Tetragonal ZrWGe from first principles

This crystal was built from ZrTaGe (P4/nmm) by replacing Ta by W.

VASP relaxed the cell in r2SCAN, with PBE PAW potentials (Ge_d, Zr_sv, W_sv), a 500 eV cutoff, Gaussian smearing of 0.1 eV. That geometry also served for the hybrid HSE06 (VASP). A copy was also relaxed with PBEsol (Quantum ESPRESSO) and the machine-learned potential MACE-MPA-0.

Computing times, on virtual CPUs of a shared AMD EPYC server
Method | k-points | One run
r2SCAN (VASP) | 9×9×5 | not given
r2SCAN (GPAW) | 9×9×5 | 2.1 min on 6 CPUs
PBEsol (Quantum ESPRESSO) | 9×9×5 | not given
mBEEF (VASP) | 9×9×5 | not given
MS2 (VASP) | 9×9×5 | not given
HSE06 (VASP) | 8×8×4 | not given
HSE12 (VASP) | 8×8×4 | not given
MACE-MPA-0 | n/a | under 1 s on 1 CPU
One run is the wall time to compute the 6-atom cell from scratch, at fixed geometry with those k-points, plus any analysis of its bands, orbitals and charges, which differs between methods. HSE06 (VASP) takes its exact exchange from every second k-point along each axis. HSE12 (VASP) takes its exact exchange from every second k-point along each axis.

HSE06 tends to make a metal's bands too wide and its moments too large, so a GGA is often nearer to measurement. The density of states is a broadened average over interpolated bands, and can be 20% or more from the value at the Fermi level itself.

Property | Method and value
Formation energy (eV/atom) | r2SCAN gives −0.475, PBEsol gives −0.493, MACE-MPA-0 gives −0.467
Volume per atom (Å³) | r2SCAN gives 17.75, PBEsol gives 17.35, MACE-MPA-0 gives 17.84
Density of states at E_F (states/eV per atom) | r2SCAN gives 0.62, HSE06 gives 0.46, PBEsol gives 0.64

It has no band gap in r2SCAN, and the states at the Fermi level are mainly W d and Zr d. It has none in HSE06 or HSE12 either.

At 0 K, MACE-MPA-0 finds almost no stiffness against one strain.

The crystal is tetragonal (P4/nmm). Its primitive cell in extended XYZ format, in Å:
6
Lattice="3.8138 0 0 0 3.8138 0 0 0 7.3209" pbc="T T T"
Ge 1.907 0 5.389
Ge 0 1.907 1.932
Zr 1.907 0 2.588
Zr 0 1.907 4.733
W 0 0 0
W 1.907 1.907 0